Relaxed structures: ScTi2Fe3

Films of ScTi2Fe3 were cut with (110) or (101) faces. Each has the bulk's composition, and bare surfaces. Indices refer to the conventional cell of the ordered crystal (P4/mmm). On the cubic axes of the simpler crystal in which Sc and Ti aren't told apart, (110) is of the type {110} and (101) is of the type {310}. The in-plane lattice was held at the bulk's, and all atoms relaxed.

The (110) surface of ScTi2Fe3 (P4/mmm), 12.5 Å film, spin-polarized, relaxed in r2SCAN (doubtful):
36
Lattice="9.0405 0 0 0 4.2074 0 0 0 23.4385" pbc="T T F"
Sc 0 2.104 5.875
Ti 3.069 2.104 6.272
Ti 5.972 2.104 6.272
Fe 1.711 0 6.417
Fe 7.329 0 6.417
Fe 4.52 0 6.478
Fe 1.667 2.104 8.287
Fe 7.374 2.104 8.287
Sc 0 0 8.426
Fe 4.52 2.104 8.468
Ti 3.05 0 8.56
Ti 5.991 0 8.56
Fe 1.648 0 10.626
Fe 7.392 0 10.626
Sc 0 2.104 10.621
Fe 4.52 0 10.67
Ti 3.03 2.104 10.684
Ti 6.01 2.104 10.684
Sc 0 0 12.817
Ti 3.03 0 12.755
Ti 6.01 0 12.755
Fe 1.648 2.104 12.813
Fe 4.52 2.104 12.768
Fe 7.392 2.104 12.813
Ti 3.05 2.104 14.879
Ti 5.991 2.104 14.879
Fe 4.52 0 14.97
Sc 0 2.104 15.013
Fe 1.667 0 15.151
Fe 7.374 0 15.151
Fe 1.711 2.104 17.022
Fe 4.52 2.104 16.96
Fe 7.329 2.104 17.022
Ti 3.069 0 17.166
Ti 5.972 0 17.166
Sc 0 0 17.563

The (110) surface of ScTi2Fe3 (P4/mmm), 12.5 Å film, spin-polarized, relaxed in PBEsol:
36
Lattice="8.9737 0 0 0 4.1752 0 0 0 23.4385" pbc="T T F"
Sc 0 2.088 6.211
Fe 1.775 0 6.569
Fe 7.199 0 6.569
Ti 3.043 2.088 6.561
Ti 5.931 2.088 6.561
Fe 4.487 0 6.673
Sc 0 0 8.487
Fe 1.636 2.088 8.508
Fe 7.338 2.088 8.508
Fe 4.487 2.088 8.604
Ti 3.009 0 8.654
Ti 5.964 0 8.654
Sc 0 2.088 10.641
Fe 1.634 0 10.67
Fe 4.487 0 10.701
Fe 7.34 0 10.67
Ti 3.003 2.088 10.694
Ti 5.97 2.088 10.694
Ti 3.003 0 12.744
Ti 5.97 0 12.744
Fe 4.487 2.088 12.738
Sc 0 0 12.797
Fe 1.634 2.088 12.768
Fe 7.34 2.088 12.768
Fe 4.487 0 14.835
Ti 3.009 2.088 14.785
Ti 5.964 2.088 14.785
Fe 1.636 0 14.93
Fe 7.338 0 14.93
Sc 0 2.088 14.951
Fe 4.487 2.088 16.765
Ti 3.043 0 16.878
Ti 5.931 0 16.878
Fe 1.775 2.088 16.87
Fe 7.199 2.088 16.87
Sc 0 0 17.227

The (101) surface of ScTi2Fe3 (P4/mmm), 11.2 Å film, spin-polarized, relaxed in r2SCAN (doubtful):
24
Lattice="9.5174 0 0 0 2.9751 0 0 0 23.2987" pbc="T T F"
Fe 1.624 1.488 6.338
Ti 5.628 0 6.482
Sc 8.744 0 7.141
Fe 3.833 1.488 7.356
Fe 6.561 1.488 8.096
Ti 1.973 0 8.385
Fe 0.176 1.488 9.192
Ti 4.799 0 9.342
Sc 7.69 0 10.162
Fe 2.916 1.488 10.243
Fe 5.644 1.488 11.136
Ti 1.013 0 11.161
Ti 3.857 0 12.137
Fe 8.744 1.488 12.163
Sc 6.697 0 13.136
Fe 1.954 1.488 13.055
Ti 0.07 0 13.957
Fe 4.694 1.488 14.106
Ti 2.897 0 14.914
Fe 7.826 1.488 15.203
Fe 1.036 1.488 15.942
Sc 5.643 0 16.158
Ti 8.759 0 16.817
Fe 3.246 1.488 16.96

The (101) surface of ScTi2Fe3 (P4/mmm), 11.2 Å film, spin-polarized, relaxed in PBEsol:
24
Lattice="9.4468 0 0 0 2.9523 0 0 0 23.2987" pbc="T T F"
Fe 1.678 1.476 6.565
Ti 5.468 0 6.651
Sc 8.667 0 7.241
Fe 3.861 1.476 7.555
Fe 6.548 1.476 8.196
Ti 2.006 0 8.469
Fe 0.174 1.476 9.222
Ti 4.783 0 9.395
Sc 7.632 0 10.174
Fe 2.891 1.476 10.3
Ti 1.005 0 11.167
Fe 5.604 1.476 11.173
Ti 3.829 0 12.132
Fe 8.677 1.476 12.126
Fe 1.943 1.476 12.999
Sc 6.649 0 13.125
Ti 0.051 0 13.903
Fe 4.66 1.476 14.076
Ti 2.827 0 14.83
Fe 7.733 1.476 15.102
Fe 0.972 1.476 15.743
Sc 5.613 0 16.057
Ti 8.813 0 16.647
Fe 3.156 1.476 16.734
